Crystal record: CdIn2SiAs2P2 (Fmm2)

CdIn2SiAs2P2 was built from CdIn2SiAs4 (I-42m) by replacing 50% of the As by P in an ordered pattern.

Method
Our DFT code relaxed the cell in HSE06, with our DFT code's soft PAW datasets, plane waves to 420 eV, Gaussian smearing of 0.02 eV, and energies, forces and stresses corrected to twice the k-points along each axis by r2SCAN's change. A copy was also relaxed with r2SCAN (our DFT code) and the machine-learned potential PET-OMAD-S.

Computing times, on virtual CPUs of a shared AMD EPYC server
Method | k-points | One run
HSE06 (our DFT code) | 4×4×4 | 2.4 min on 2 CPUs
r2SCAN (our DFT code) | 6×6×6 | 2.4 min on 1 CPU
mBEEF (VASP) | 6×6×6 | not given
r2SCAN+rVV10 (our DFT code) | 6×6×6 | 2.2 min on 1 CPU
DD-RSH-CAM (our DFT code) | 3×3×3 | 2.2 min on 1 CPU
PET-OMAD-S | n/a | under 1 s on 1 CPU
One run is the wall time to compute the 8-atom cell from scratch, at fixed geometry with those k-points, plus any analysis of its bands, orbitals and charges, which differs between methods. One run of DD-RSH-CAM (our DFT code) leaves out the run for its permittivity. Semilocal runs correct the energies, forces and stresses of HSE06 (our DFT code) for a coarse k-mesh, and a single run's time leaves them out.

The formation energy's elemental references include orthorhombic P.

Properties
Property | HSE06 | r2SCAN | PET-OMAD-S
Band gap (eV) | 1.47 | 1.14 | n/a
Formation energy (eV/atom) | −0.285 | −0.306 | −0.169
Volume per atom (Å³) | 24.77 | 24.77 | 24.48
Bulk modulus (GPa) | n/a | n/a | 65
Harmonic-mean electron mass (m_e) | n/a | 0.085 | n/a

In HSE06 the gap is direct. OptB88-vdW in the program VASP disagrees on the band gap, giving 0.58 eV. Local-orbital LDA in the program CP2K disagrees on the band gap, giving 0.68 eV.

Stability
At 0 K, HSE06 finds no imaginary vibration at the zone centre. Its HSE06 energy of mixing from CdIn2SiAs4 and CdIn2SiP4 in the I-42m structure is +7 meV/atom.

Structure
The crystal is orthorhombic (Fmm2). Its primitive cell in POSCAR format:
CdIn2SiAs2P2
1.0
-2.9456 2.9456 5.6842
2.9456 -2.9456 5.6842
2.9582 2.9582 -5.6842
Si P As Cd In
1 2 2 1 2
Direct
0.4959 0.4959 0
0.1585 0.6088 0
0.6088 0.1585 0
0.3867 0.3867 0.5412
0.8455 0.8455 0.4588
0.9949 0.9949 0
0.2548 0.7548 0.5
0.7548 0.2548 0.5